Computed properties of Zr2TaTiSi8 (C222)

Zr2TaTiSi8 was modelled from ZrTiSi4 (F222; itself made from TiSi2 by substitution) by replacing 50% of the Ti by Ta in an ordered pattern.

How was it computed?
Structure relaxed by PBEsol in the program VASP. Relaxed separately: the machine-learned potential PET-OMat-S.

Computing times, on virtual CPUs of a shared server
Method | k-points | One run
PBEsol (VASP) | 7×5×5 | not given
r2SCAN (GPAW) | 7×5×5 | 11 min on 8 CPUs
PET-OMat-S | n/a | under 1 s on 1 CPU
One run is the wall time to compute the 12-atom cell from scratch, at fixed geometry with those k-points, plus any analysis of its bands, orbitals and charges, which differs between methods.

The density of states is a broadened average over interpolated bands, and can be 20% or more from the value at the Fermi level itself.

What does the calculation predict?
Property | PBEsol | PET-OMat-S
Formation energy (eV/atom) | −0.629 | −0.505
Volume per atom (Å³) | 15.11 | 15.56
Bulk modulus (GPa) | n/a | 136
Density of states within 0.4 eV of E_F (states/eV per atom) | 0.26 | n/a

It has no band gap in PBEsol, and the states at the Fermi level are mainly Ti d, Zr d and Si p.

What is known of its stability?
At 0 K, PET-OMat-S finds no imaginary vibration in a supercell of 24 atoms. Its PBEsol energy of mixing from ZrTiSi4 and ZrTaSi4 in the F222 structure is −5 meV/atom.

Where are the atoms?
The crystal is orthorhombic, C222 (No. 21), with a = 8.416 Å, b = 8.738 Å, c = 4.932 Å. Its sites are Si 8l (0.092, 0.749, 0.246), 4e (0.158, 0, 0), 4f (0.343, 0, 1/2); Ta 2d (0, 0, 1/2); Ti 2b (0, 1/2, 0); Zr 4k (1/4, 1/4, 0.252).